Crystal record: V4Al2CO (P-3m1)

V4Al2CO was built from Ti4Al2CN (P-3m1; itself made from Ti2AlN by substitution) by replacing N by O, then replacing Ti by V.

Method
PBEsol: plane-wave DFT (Quantum ESPRESSO), gave the structure
MACE-MPA-0: machine-learned potential, relaxed for itself
PBE: plane-wave DFT (VASP), relaxed for itself

Computing times, on virtual CPUs of a shared server
Method | k-points | One run
PBEsol (Quantum ESPRESSO) | 15×15×3 | 2.9 min on 8 CPUs
PBE (VASP) | 15×15×3 | not given
SCAN (VASP) | 15×15×3 | not given
MACE-MPA-0 | n/a | under 1 s on 1 CPU
One run is the wall time to compute the 8-atom cell from scratch, at fixed geometry with those k-points, plus any analysis of its bands, orbitals and charges, which differs between methods.

The density of states is a broadened average over interpolated bands, and can be 20% or more from the value at the Fermi level itself. The formation energy's elemental references include diamond-cubic C.

Structure
The crystal is trigonal (P-3m1). Its primitive cell in POSCAR format:
V4Al2CO
1.0
2.7998 0 0
-1.3999 2.4247 0
0 0 13.4834
C O Al V
1 1 2 4
Direct
0 0 0
0 0 0.5
0.3333 0.6667 0.7541
0.6667 0.3333 0.2459
0.3333 0.6667 0.0848
0.6667 0.3333 0.5964
0.6667 0.3333 0.9152
0.3333 0.6667 0.4036

Stability
At 0 K, MACE-MPA-0 finds no imaginary vibration in a supercell of 32 atoms.

Properties
Formation energy (eV/atom): PBEsol gives −0.820
Volume per atom (Å³): PBEsol gives 11.44, MACE-MPA-0 gives 13.04, PBE gives 11.81
Bulk modulus (GPa): MACE-MPA-0 gives 184
Density of states at E_F (states/eV per atom): PBEsol gives 0.61, PBE gives 0.60

It has no band gap in PBEsol, and the states at the Fermi level are mainly V d.